Relaxed structures: Cd2ZnS2Se

In Cd2ZnS2Se, every Zn atom was replaced by Be, Mg or Hg. Each began in the structure of Cd2ZnS2Se, and the atoms and the lattice relaxed within its symmetry.

Cd2ZnS2Se (P3m1), relaxed in PBE (VASP):
{"group": "P3m1", "cell": {"a": 4.13, "c": 10.254}, "sites": [["Cd", "1b", "1/3", "2/3", 0.3238], ["Cd", "1c", "2/3", "1/3", 0.6618], ["S", "1b", "1/3", "2/3", 0.0734], ["S", "1c", "2/3", "1/3", 0.4134], ["Se", "1a", 0, 0, 0.7682], ["Zn", "1a", 0, 0, 0.0093]]}

Cd2BeS2Se (P3m1), unstable to distortion according to a learned potential, relaxed in PBE (VASP):
{"group": "P3m1", "cell": {"a": 3.985, "c": 10.101}, "sites": [["Be", "1a", 0, 0, 0.0046], ["Cd", "1b", "1/3", "2/3", 0.313], ["Cd", "1c", "2/3", "1/3", 0.6665], ["S", "1b", "1/3", "2/3", 0.0612], ["S", "1c", "2/3", "1/3", 0.4177], ["Se", "1a", 0, 0, 0.7871]]}

Cd2MgS2Se (P3m1), relaxed in PBE (VASP):
{"group": "P3m1", "cell": {"a": 4.2, "c": 10.32}, "sites": [["Cd", "1b", "1/3", "2/3", 0.3282], ["Cd", "1c", "2/3", "1/3", 0.6597], ["Mg", "1a", 0, 0, 0.0118], ["S", "1b", "1/3", "2/3", 0.0785], ["S", "1c", "2/3", "1/3", 0.4114], ["Se", "1a", 0, 0, 0.7604]]}

Cd2HgS2Se (P3m1), relaxed in PBE (VASP):
{"group": "P3m1", "cell": {"a": 4.276, "c": 10.461}, "sites": [["Cd", "1b", "1/3", "2/3", 0.3348], ["Cd", "1c", "2/3", "1/3", 0.6568], ["Hg", "1a", 0, 0, 0.0083], ["S", "1b", "1/3", "2/3", 0.0888], ["S", "1c", "2/3", "1/3", 0.4112], ["Se", "1a", 0, 0, 0.75]]}
